Trigonal Ni2S3 from first principles

Ni2S3 was derived from Ti2S3 (R-3) by replacing Ti by Ni.

Our DFT code relaxed the cell in r2SCAN, with our DFT code's soft PAW datasets, plane waves to 500 eV, Gaussian smearing of 0.1 eV. A copy was also relaxed with the hybrid HSE06 (our DFT code) and PBEsol (our DFT code).

Computing times, on virtual CPUs of a shared AMD EPYC server
Method | k-points | One run
r2SCAN (our DFT code) | 6×6×6 | 40 s on 1 CPU
r2SCAN (VASP) | 6×6×6 | not given
PBEsol (our DFT code) | 6×6×6 | 25 s on 1 CPU
r2SCAN+rVV10 (our DFT code) | 6×6×6 | 32 s on 1 CPU
HSE06 (our DFT code) | 6×6×6 | 54 s on 6 CPUs
RPA@r2SCAN (VASP) | n/a | not given
One run is the wall time to compute the 10-atom cell from scratch, at fixed geometry with those k-points, plus any analysis of its bands, orbitals and charges, which differs between methods. The RPA's time for a cell covers about twenty starts of its program, on the primitive cell and several k-meshes, which count as one run.

The properties listed below are for a state with no moment on Ni. The formation energy's elemental references include the S8 molecule. HSE06 tends to make a metal's bands too wide and its moments too large, so a GGA is often nearer to measurement. The density of states is a broadened average over interpolated bands, and can be 20% or more from the value at the Fermi level itself.

The crystal is trigonal (R-3). Its primitive cell in extended XYZ format, in Å:
10
Lattice="2.9076 -1.6787 5.1991 0 3.3575 5.1991 -2.9076 -1.6787 5.1991" pbc="T T T"
S 0.912 -1.719 9.001
S -0.912 1.719 6.597
S -1.945 0.07 9.001
S 1.945 -0.07 6.597
S 1.033 1.649 9.001
S -1.033 -1.649 6.597
Ni 0 0 0
Ni 0 0 7.799
Ni 0 0 12.888
Ni 0 0 2.71

At 0 K, PBEsol finds no imaginary vibration at the zone centre. The RPA's numerical error is about 5 meV per atom in a crystal with a clear gap and 15 in one without, or at times three times that, so it doesn't resolve smaller differences. Its formation energies count from magnetic elements whose own energies can be 0.1 to 0.2 eV per atom off. In RPA@r2SCAN (VASP), at the r2SCAN geometry, this crystal's formation energy from the elements is −0.371 eV/atom.

Property | r2SCAN | HSE06 | PBEsol
Formation energy (eV/atom) | −0.390 | −0.278 | −0.392
Volume per atom (Å³) | 15.23 | 15.23 | 14.42
Bulk modulus (GPa) | n/a | n/a | 91
Density of states at E_F (states/eV per atom) | 0.60 | 0.43 | 0.60
Shear modulus (GPa) | n/a | n/a | 40
Debye temperature from elasticity (K) | n/a | n/a | 390

It has no band gap in r2SCAN, and the states at the Fermi level are mainly S p and Ni d. It has none in HSE06 either.